Crystal record: TiRu6Rh (Fm-3m)

This crystal was modelled from TiIr6Rh (Fm-3m) by replacing Ir by Ru.

How was it computed?
The geometry is from r2SCAN (our DFT code, 500 eV cutoff) under symmetry constraints. Single-point runs followed with the hybrid HSE06 (our DFT code). Values from PBEsol (our DFT code) follow a separate relaxation.

Computing times, on virtual CPUs of a shared AMD EPYC server
Method | k-points | One run
r2SCAN (our DFT code) | 9×9×9 | 41 s on 1 CPU
PBEsol (our DFT code) | 9×9×9 | 24 s on 1 CPU
MS-B86bl (VASP) | 9×9×9 | not given
revTPSS (VASP) | 9×9×9 | not given
HSE06 (our DFT code) | 7×7×7 | 45 s on 6 CPUs
HISS (our DFT code) | 7×7×7 | 55 s on 6 CPUs
One run is the wall time to compute the 8-atom cell from scratch, at fixed geometry with those k-points, plus any analysis of its bands, orbitals and charges, which differs between methods.

The resistivity is only the part that phonons cause in a perfect, ordered crystal, by the Boltzmann equation with harmonic phonons and no thermal expansion. In tests, half of 74 compounds measured 1.1 to 2 times r2SCAN's value, or 1.2 to 2.1 times PBEsol's, in part from their defects. A quarter measured more, carbides often several times as much, and a few about a third less than was computed. HSE06 tends to make a metal's bands too wide and its moments too large, so a GGA is often nearer to measurement. The density of states is a broadened average over interpolated bands, and can be 20% or more from the value at the Fermi level itself.

Where are the atoms?
data_TiRu6Rh
_symmetry_space_group_name_H-M 'Fm-3m'
_symmetry_Int_Tables_number 225
_cell_length_a 7.606
_cell_length_b 7.606
_cell_length_c 7.606
_cell_angle_alpha 90
_cell_angle_beta 90
_cell_angle_gamma 90
loop_
_atom_site_label
_atom_site_fract_x
_atom_site_fract_y
_atom_site_fract_z
Ti1 0 0 0
Rh1 0 0 0.5
Ru1 0 0.25 0.25

What does the calculation predict?
Property | Method and value
Formation energy (eV/atom) | r2SCAN gives −0.091, PBEsol gives −0.081
Volume per atom (Å³) | r2SCAN gives 13.75, PBEsol gives 13.55
Resistivity from phonons at 300 K (mean over directions), in μΩ cm | r2SCAN gives 13.3, PBEsol gives 11.3
Bulk modulus (GPa) | PBEsol gives 305
Density of states at E_F (states/eV per atom) | r2SCAN gives 0.97, HSE06 gives 0.89, PBEsol gives 0.98

It has no band gap in r2SCAN, and the states at the Fermi level are mainly Ru d. It has none in HSE06 or HISS either.

What is known of its stability?
At 0 K, r2SCAN finds no imaginary vibration in a supercell of 64 atoms.